Computed properties of Ba3ScBi2O9 (P-3m1)

Ba3ScBi2O9 was built from Ba3ScFe2O9 (P-3m1) by replacing Fe by Mn, then replacing Mn by Bi.

r2SCAN: meta-GGA DFT (VASP), gave the structure
MACE-MPA-0: machine-learned potential, relaxed for itself

Computing times, on virtual CPUs of a shared Intel Xeon server
Method | k-points | One run
r2SCAN (VASP) | 6×6×4 | not given
r2SCAN (GPAW) | 6×6×4 | 5.6 min on 8 CPUs
TM (VASP) | 6×6×4 | not given
MACE-MPA-0 | n/a | under 1 s on 1 CPU
One run is the wall time to compute the 15-atom cell from scratch, at fixed geometry with those k-points, plus any analysis of its bands, orbitals and charges, which differs between methods.

The density of states is a broadened average over interpolated bands, and can be 20% or more from the value at the Fermi level itself.

{"space_group": "P-3m1 (No. 164)", "abc_angstrom": [6.02, 6.02, 7.389], "angles": [90, 90, 120], "sites": [["O", "3e", 0, 0.5, 0], ["O", "6i", 0.3303, 0.1651, 0.3362], ["Sc", "1b", 0, 0, 0.5], ["Bi", "2d", 0.6667, 0.3333, 0.1757], ["Ba", "1a", 0, 0, 0], ["Ba", "2d", 0.3333, 0.6667, 0.337]]}

Property | r2SCAN | MACE-MPA-0
Formation energy (eV/atom) | −2.462 | n/a
Volume per atom (Å³) | 15.46 | 15.88
Bulk modulus (GPa) | n/a | 114
Density of states within 0.4 eV of E_F (states/eV per atom) | 0.10 | n/a

It has no band gap in r2SCAN, and the states at the Fermi level are mainly O p and Bi s.

At 0 K, MACE-MPA-0 finds it unstable, with imaginary vibration at the zone centre (down to 55i cm⁻¹).